Relaxed structures from a DFT study of Sb on B's site in BAs (F-43m)

They can include metastable forms and reference structures, such as a clean host or a free molecule. Learned potentials proposed many of the starting structures, and made any amorphous part.

A periodic cell (As27B26Sb, charge +2), relaxed in DD-RSH-CAM:
54
Lattice="-7.1767 0 7.1767 0 7.1767 7.1767 -7.1767 7.1767 0" pbc="T T T"
B -2.425 2.43 0.032
B -4.734 4.733 0.032
B -2.415 0.023 2.425
B -4.773 2.387 2.404
B -0.024 2.42 2.425
B -7.135 4.744 2.426
B -2.388 4.777 2.403
B -4.745 7.141 2.426
As -3.581 3.583 3.589
As -5.973 5.975 3.599
As -8.366 8.367 3.598
B -7.154 2.433 4.739
B -11.906 7.18 4.736
B -2.43 7.16 4.737
B -7.183 11.907 4.739
B -9.553 4.787 4.781
B -4.771 4.775 4.788
B -7.169 7.171 4.788
B -9.567 9.567 4.787
B -4.785 9.553 4.781
As -5.978 3.594 5.98
As -8.364 5.978 5.974
As -3.588 5.98 5.98
As -10.75 8.361 5.979
As -5.975 8.364 5.974
As -8.36 10.747 5.979
B -4.741 2.425 7.163
B -7.171 4.787 7.174
B -9.556 7.169 7.174
B -4.782 7.173 7.174
B -7.167 9.554 7.174
B -9.596 11.916 7.163
As -8.364 3.6 8.366
As -10.743 5.976 8.366
As -5.976 5.978 8.36
As -8.363 8.363 8.36
As -3.594 8.365 8.366
As -5.973 10.74 8.366
As -10.757 10.759 8.354
As -12.971 8.552 8.566
As -8.542 12.965 8.566
B -4.78 4.783 9.552
B -7.169 7.17 9.558
B -9.557 9.557 9.552
As -8.358 5.981 10.749
As -10.764 8.365 10.744
As -5.979 8.359 10.749
As -13.149 10.753 10.744
As -8.365 10.764 10.745
As -10.75 13.153 10.743
As -8.598 8.606 12.935
As -12.914 12.91 12.934
As -10.756 10.758 13.139
Sb -7.165 7.169 14.283

A periodic cell (As27B26Sb, charge +1, net moment 1 μB), relaxed in DD-RSH-CAM:
54
Lattice="-7.1767 0 7.1767 0 7.1767 7.1767 -7.1767 7.1767 0" pbc="T T T"
B -2.419 2.423 0.028
B -4.739 4.739 0.028
B -2.415 0.013 2.423
B -4.774 2.386 2.396
B -0.016 2.419 2.422
B -7.144 4.745 2.422
B -2.386 4.778 2.396
B -4.745 7.15 2.425
As -3.582 3.583 3.585
As -5.974 5.977 3.581
As -8.365 8.365 3.581
B -7.153 2.43 4.741
B -11.909 7.181 4.739
B -2.427 7.159 4.74
B -7.183 11.909 4.741
B -9.552 4.786 4.785
B -4.776 4.778 4.784
B -7.17 7.171 4.781
B -9.563 9.564 4.783
B -4.784 9.554 4.785
As -5.972 3.59 5.976
As -8.364 5.978 5.974
As -3.586 5.974 5.976
As -10.753 8.368 5.976
As -5.975 8.365 5.973
As -8.367 10.751 5.975
B -7.168 4.783 7.173
B -9.558 7.172 7.173
B -4.78 7.17 7.173
B -11.914 9.606 7.168
B -7.17 9.558 7.172
B -9.6 11.912 7.168
As -8.364 3.59 8.366
As -10.752 5.978 8.366
As -5.973 5.975 8.361
As -8.365 8.366 8.361
As -3.586 8.364 8.366
As -10.757 10.759 8.355
As -5.974 10.75 8.365
As -12.93 8.589 8.574
As -8.582 12.928 8.573
B -4.779 4.78 9.56
B -7.169 7.17 9.558
B -9.558 9.56 9.561
As -8.362 5.977 10.749
As -5.974 8.363 10.749
As -10.75 13.155 10.75
As -10.762 8.362 10.751
As -13.153 10.752 10.75
As -8.36 10.765 10.751
As -8.597 8.602 12.921
As -12.912 12.912 12.918
As -10.756 10.758 13.144
Sb -7.167 7.169 14.327

A periodic cell (As27B26Sb), relaxed in DD-RSH-CAM:
54
Lattice="-7.1767 0 7.1767 0 7.1767 7.1767 -7.1767 7.1767 0" pbc="T T T"
B -2.405 2.411 0.041
B -4.743 4.743 0.035
B -2.397 0.043 2.41
B -4.799 2.409 2.398
B -0.052 2.402 2.41
B -7.171 4.76 2.422
B -2.41 4.804 2.399
B -4.759 7.179 2.424
As -3.599 3.601 3.59
As -5.987 5.991 3.586
As -8.386 8.384 3.592
B -4.708 0.041 4.732
B -0.042 4.708 4.732
B -7.172 2.42 4.771
B -2.406 2.41 4.801
B -9.545 4.791 4.789
B -4.792 4.795 4.797
B -7.183 7.185 4.789
B -2.418 7.178 4.77
B -4.791 9.549 4.793
As -5.987 3.602 5.991
As -8.372 5.99 5.978
As -3.596 5.989 5.992
As -10.768 8.392 5.987
As -5.987 8.374 5.98
As -8.391 10.768 5.99
B -4.764 2.438 7.198
B -7.184 4.796 7.189
B -9.569 7.188 7.178
B -4.792 7.185 7.189
B -7.186 9.571 7.179
B -9.61 11.937 7.198
As -8.384 3.604 8.379
As -10.776 5.995 8.36
As -5.977 5.981 8.374
As -8.378 8.379 8.373
As -3.599 8.384 8.379
As -10.773 10.774 8.371
As -5.991 10.777 8.359
As -13.02 8.55 8.537
As -8.546 13.016 8.538
B -7.177 7.179 9.571
B -9.571 9.574 9.58
B -11.964 11.964 9.579
As -13.175 10.723 10.731
As -10.723 13.175 10.731
As -8.374 5.982 10.76
As -10.766 8.364 10.768
As -5.978 8.374 10.76
As -8.359 10.768 10.766
As -12.636 12.637 12.611
As -8.521 8.525 13.029
As -10.728 10.73 13.15
Sb -14.127 14.114 14.181
